Crystal record: C8H5ClAs4 (P-1)

This crystal was derived from C8H5ClN4 (P-1) by replacing N by As.

How was it computed?
Structure relaxed by r2SCAN+D3(BJ) in our DFT code. Also run on that structure: the hybrid HSE06+D3(BJ) (VASP).

Computing times, on virtual CPUs of a shared AMD EPYC server
Method | k-points | One run
r2SCAN+D3(BJ) (our DFT code) | 7×3×3 | 2.5 min on 2 CPUs
r2SCAN+D3(BJ) (VASP) | 7×3×3 | not given
r2SCAN+D4 (our DFT code) | 7×3×3 | 74 s on 2 CPUs
DSH+SOC (our DFT code) | 3×1×1 | 4.9 min on 4 CPUs
HSE06+D3(BJ) (VASP) | 4×2×2 | not given
One run is the wall time to compute the 36-atom cell from scratch, at fixed geometry with those k-points, plus any analysis of its bands, orbitals and charges, which differs between methods. One run of DSH+SOC (our DFT code) leaves out the run for its permittivity. Semilocal runs correct the energies, forces and stresses of HSE06+D3(BJ) (VASP) for a coarse k-mesh, and a single run's time leaves them out.

An atom moved by 1.0 Å as the cell relaxed, so its bonds may not be those that it was built with. The cell's proportions changed by 50% as it relaxed. The formation energy's elemental references include diamond-cubic C. The HSE06+D3(BJ) k-mesh is coarse, which can put its gap about 0.05 eV off.

Where are the atoms?
data_C8H5ClAs4
_symmetry_space_group_name_H-M 'P-1'
_symmetry_Int_Tables_number 2
_cell_length_a 4.147
_cell_length_b 11.855
_cell_length_c 12.558
_cell_angle_alpha 114.8
_cell_angle_beta 98.97
_cell_angle_gamma 97.95
loop_
_atom_site_label
_atom_site_fract_x
_atom_site_fract_y
_atom_site_fract_z
H1 0.2198 0.482 0.1228
H2 0.2251 0.4139 0.4663
H3 0.4125 0.6243 0.0447
H4 0.6244 0.0744 0.4351
H5 0.185 0.1795 0.8445
C1 0.1106 0.2748 0.5815
C2 0.0662 0.7545 0.5431
C3 0.5257 0.6497 0.1384
C4 0.5465 0.1774 0.1842
C5 0.4154 0.5665 0.1827
C6 0.2387 0.2358 0.7975
C7 0.0246 0.33 0.4097
C8 0.6811 0.1335 0.3908
As1 0.8781 0.3266 0.2618
As2 0.408 0.0593 0.2375
As3 0.5465 0.5772 0.3346
As4 0.0151 0.8408 0.3589
Cl1 0.3407 0.1441 0.0392

What is known of its stability?
At 0 K, the machine-learned potential PET-OMat-S+D3(BJ) finds it unstable, with imaginary vibration in a supercell of 72 atoms (down to 61i cm⁻¹). In r2SCAN+D3(BJ) it is unstable against its elements.

What does the calculation predict?
Property | r2SCAN+D3(BJ) | HSE06+D3(BJ)
Band gap (eV) | 1.63 | 2.11
Formation energy (eV/atom) | 0.303 | n/a
Volume per atom (Å³) | 14.97 | n/a
Harmonic-mean hole mass (m_e) | 1.87 | n/a

In r2SCAN+D3(BJ) the gap is nearly direct; the valence edge is mainly C p and As p; the conduction edge is mainly C p and As p. The machine-learned potential PET-OMat-S+D3(BJ) disagrees on the volume per atom, giving 13.67 Å³. r2SCAN+D4 in our DFT code disagrees on the harmonic-mean hole mass, giving 2.40 m_e.